Trigonal Sn6GeSi9 from first principles

The starting structure is that of Si (Fd-3m), with 1/16 of the Si replaced by Ge and 3/8 of the Si replaced by Sn in one ordered arrangement.

How was it computed?
We optimised the atoms and lattice with plane-wave PBE in VASP, keeping the symmetry. For comparison we relaxed it with the machine-learned potential PET-MAD-S 1.6.

Computing times, on virtual CPUs of a shared server
Method | k-points | One run
PBE (VASP) | 6×6×6 | 5 min on 8 CPUs
PET-MAD-S 1.6 | n/a | 1 s on 1 CPU
One run is the wall time to compute the 16-atom cell from scratch, at fixed geometry with those k-points, plus any analysis of its bands, orbitals and charges, which differs between methods.

Where are the atoms?
The crystal is trigonal (R3m). Its primitive cell in fractional coordinates:
a, b, c = 4.19, 4.19, 27.567 Å; α, β, γ = 90°, 94.36°, 120°
Si 0.3725 0.6863 0.0588
Si 0.8197 0.4099 0.2296
Si 0.5602 0.7801 0.3404
Si 0.8771 0.4386 0.3157
Si 0.3037 0.1518 0.4555
Si 0.361 0.1805 0.5415
Si 0.5748 0.2874 0.8623
Si 0.3152 0.6576 0.9727
Si 0.6323 0.3161 0.9484
Ge 0.6194 0.8097 0.4291
Sn 0.0614 0.0307 0.0922
Sn 0.1308 0.0654 0.1962
Sn 0.0498 0.5249 0.5747
Sn 0.8169 0.9085 0.7254
Sn 0.1189 0.5595 0.6784
Sn 0.886 0.943 0.829

What is known of its stability?
At 0 K, PET-MAD-S 1.6 finds no imaginary vibration in a supercell of 64 atoms. In PBE it is unstable against its elements.

What does the calculation predict?
Property | PBE | PET-MAD-S 1.6
Formation energy (eV/atom) | 0.150 | 0.144
Volume per atom (Å³) | 26.09 | 25.53
Bulk modulus (GPa) | n/a | 62

It has no band gap in PBE.